Tetragonal Ta4MoPd from first principles

This crystal was derived from Ti4MoPd (P4/mmm) by replacing Ti by Ta.

The DFT code relaxed the cell in r2SCAN, with the DFT code's soft PAW datasets, plane waves to 500 eV, Gaussian smearing of 0.1 eV. A copy was also relaxed with PBEsol.

Computing times, on virtual CPUs of a shared Intel Xeon server
Method | k-points | One run
r2SCAN | 12×12×4 | 97 s on 1 CPU
PBEsol | 12×12×4 | 72 s on 1 CPU
r2SCAN+SOC | 12×12×4 | 3.6 min on 1 CPU
HSE06 | 10×10×3 | 88 s on 4 CPUs
One run is the wall time to compute the 6-atom cell from scratch, at fixed geometry with those k-points, plus any analysis of its bands, orbitals and charges, which differs between methods.

The plasma energy is the unscreened one, from the bands' slopes on the Fermi surface, which was sampled on a fine grid of its own, and not on the k-mesh. It is not the plasmon's energy, which is shifted by transitions between bands. Among metals that have been measured, Drude fits to optical data mostly come within 10% of such values for simple and noble metals. They are up to about 40% lower for transition metals and their compounds, and lower still for strongly correlated ones. The mean over directions is a root mean square. Spin-orbit coupling can matter with Ta: in tests on metals with 5d elements, it lowered the plasma energy by 5% typically and 17% at most. The product ρλ of resistivity and mean free path follows from the Fermi surface alone, which was sampled on a fine grid of its own, and not on the k-mesh. It assumes one mean free path λ for all electrons, and gives neither ρ nor λ by itself. The smaller it is, the less resistivity a thin film's or wire's surfaces add. As a guide to real films it is rough: among metals that have been measured, fits to resistivity against thickness match it for some, and are larger for most, at times tenfold. The mean over directions is a harmonic one. Spin-orbit coupling can matter with Ta: in tests on W and Pt, it raised ρλ by 10 to 25%.

Property | r2SCAN | PBEsol
Formation energy (eV/atom) | −0.131 | −0.132
Volume per atom (Å³) | 17.08 | 16.75
Drude plasma energy (mean over directions), in eV | 4.76 | 4.88
Resistivity times mean free path, ρλ (mean over directions), in 10⁻¹⁶ Ω m² | 10.20 | 9.87

It has no band gap in r2SCAN, and the states at the Fermi level are mainly Ta d. It has none in HSE06 either.

At 0 K, PBEsol finds an imaginary vibration in a supercell of 192 atoms, which may only come from too few k-points.

data_Ta4MoPd
_symmetry_space_group_name_H-M 'P4/mmm'
_symmetry_Int_Tables_number 123
_cell_length_a 3.242
_cell_length_b 3.242
_cell_length_c 9.748
_cell_angle_alpha 90
_cell_angle_beta 90
_cell_angle_gamma 90
loop_
_atom_site_label
_atom_site_fract_x
_atom_site_fract_y
_atom_site_fract_z
Ta1 0 0 0.3341
Ta2 0.5 0.5 0.1626
Mo1 0 0 0
Pd1 0.5 0.5 0.5